Zr2Mo3Si4 (P21/c)

The starting structure is a calculated one from the Alexandria database (agm005679355).

We optimised the atoms and lattice with plane-wave r2SCAN in our DFT code, keeping the symmetry. We then ran the hybrid HSE06 (our DFT code) on the result. For comparison we relaxed it with PBEsol (our DFT code) and the machine-learned potential MACE-MPA-0.

Computing times, on virtual CPUs of a shared AMD EPYC server
Method | k-points | One run
r2SCAN (our DFT code) | 5×5×5 | 1.7 min on 1 CPU
r2SCAN (VASP) | 5×5×5 | not given
PBEsol (our DFT code) | 5×5×5 | 78 s on 1 CPU
OFR2 (VASP) | 5×5×5 | not given
TASK (VASP) | 5×5×5 | not given
r2SCAN+SOC (our DFT code) | 5×5×5 | 6 min on 4 CPUs
HSE06 (our DFT code) | 5×5×5 | 86 s on 8 CPUs
MACE-MPA-0 | n/a | under 1 s on 1 CPU
One run is the wall time to compute the 18-atom cell from scratch, at fixed geometry with those k-points, plus any analysis of its bands, orbitals and charges, which differs between methods.

HSE06 tends to make a metal's bands too wide and its moments too large, so a GGA is often nearer to measurement. The density of states is a broadened average over interpolated bands, and can be 20% or more from the value at the Fermi level itself.

data_Zr2Mo3Si4
_symmetry_space_group_name_H-M 'P21/c'
_symmetry_Int_Tables_number 14
_cell_length_a 6.7
_cell_length_b 6.739
_cell_length_c 6.594
_cell_angle_alpha 90
_cell_angle_beta 109.22
_cell_angle_gamma 90
loop_
_atom_site_label
_atom_site_fract_x
_atom_site_fract_y
_atom_site_fract_z
Si1 0.002 0.8693 0.3702
Si2 0.5838 0.4572 0.3618
Zr1 0.3062 0.1699 0.4352
Mo1 0 0 0
Mo2 0.7439 0.1638 0.2497

At 0 K, PBEsol finds no imaginary vibration at the zone centre.

Formation energy (eV/atom): r2SCAN gives −0.723, PBEsol gives −0.770, MACE-MPA-0 gives −0.727
Volume per atom (Å³): r2SCAN gives 15.62, PBEsol gives 15.37, MACE-MPA-0 gives 15.92
Bulk modulus (GPa): PBEsol gives 201, MACE-MPA-0 gives 185
Density of states within 0.4 eV of E_F (states/eV per atom): r2SCAN gives 0.55, HSE06 gives 0.46, PBEsol gives 0.58
Shear modulus (GPa): PBEsol gives 108, MACE-MPA-0 gives 97
Debye temperature from elasticity (K): PBEsol gives 523, MACE-MPA-0 gives 500

It has no band gap in r2SCAN, and the states at the Fermi level are mainly Mo d and Zr d. It has none in HSE06 either.